Relaxed structures: W4S5Se3

The S and Se atoms of W4S5Se3 were arranged in different patterns on the sites that they share. All patterns used one cell of 12 atoms with 8 of these sites, and the atoms and the lattice relaxed.

W4S5Se3 (Cm), Cm order with 35% unlike pairs, relaxed in PBE+D3(BJ) (VASP):
{"group": "Cm", "cell": {"a": 25.413, "b": 3.199, "c": 5.539, "beta": 102.58}, "sites": [["S", "2a", 0.189, 0, 0.5221], ["S", "2a", 0.3117, 0.5, 0.4792], ["S", "2a", 0.3118, 0, 0.978], ["S", "2a", 0.4374, 0, 0.1043], ["S", "2a", 0.4375, 0.5, 0.6042], ["Se", "2a", 0.0566, 0, 0.3893], ["Se", "2a", 0.0577, 0.5, 0.8914], ["Se", "2a", 0.1958, 0.5, 0.029], ["W", "2a", 0.1266, 0, 0.7904], ["W", "2a", 0.1266, 0.5, 0.2959], ["W", "2a", 0.3746, 0.5, 0.2082], ["W", "2a", 0.3747, 0, 0.708]]}

W4S5Se3 (Cm), Cm order with 45% unlike pairs, relaxed in PBE+D3(BJ) (VASP):
{"group": "Cm", "cell": {"a": 25.463, "b": 3.201, "c": 5.538, "beta": 102.19}, "sites": [["S", "2a", 0.0595, 0, 0.3977], ["S", "2a", 0.1856, 0, 0.5208], ["S", "2a", 0.3066, 0, 0.9702], ["S", "2a", 0.3077, 0.5, 0.4718], ["S", "2a", 0.4322, 0, 0.093], ["Se", "2a", 0.054, 0.5, 0.8949], ["Se", "2a", 0.1911, 0.5, 0.027], ["Se", "2a", 0.4389, 0.5, 0.5979], ["W", "2a", 0.1225, 0, 0.7876], ["W", "2a", 0.1226, 0.5, 0.299], ["W", "2a", 0.3695, 0.5, 0.1954], ["W", "2a", 0.3696, 0, 0.701]]}

W4S5Se3 (Cm), Cm order with 40% unlike pairs, relaxed in PBE+D3(BJ) (VASP):
{"group": "Cm", "cell": {"a": 25.381, "b": 3.2, "c": 5.54, "beta": 102.6}, "sites": [["S", "2a", 0.1868, 0, 0.5203], ["S", "2a", 0.187, 0.5, 0.0192], ["S", "2a", 0.3095, 0, 0.976], ["S", "2a", 0.4345, 0.5, 0.6006], ["S", "2a", 0.4357, 0, 0.1027], ["Se", "2a", 0.0547, 0.5, 0.8877], ["Se", "2a", 0.0548, 0, 0.3877], ["Se", "2a", 0.3028, 0.5, 0.4693], ["W", "2a", 0.1245, 0, 0.791], ["W", "2a", 0.1245, 0.5, 0.2905], ["W", "2a", 0.3724, 0.5, 0.2029], ["W", "2a", 0.3725, 0, 0.7084]]}

W4S5Se3 (Cm), Cm order with 25% unlike pairs, relaxed in PBE+D3(BJ) (VASP):
{"group": "Cm", "cell": {"a": 25.414, "b": 3.2, "c": 5.541, "beta": 102.58}, "sites": [["S", "2a", 0.0687, 0.5, 0.2352], ["S", "2a", 0.1936, 0, 0.8596], ["S", "2a", 0.1948, 0.5, 0.3618], ["S", "2a", 0.3115, 0.5, 0.1447], ["S", "2a", 0.3116, 0, 0.6445], ["Se", "2a", 0.0621, 0, 0.7287], ["Se", "2a", 0.4434, 0, 0.7771], ["Se", "2a", 0.4436, 0.5, 0.2757], ["W", "2a", 0.1316, 0, 0.4619], ["W", "2a", 0.1316, 0.5, 0.9676], ["W", "2a", 0.3738, 0, 0.0404], ["W", "2a", 0.374, 0.5, 0.54]]}
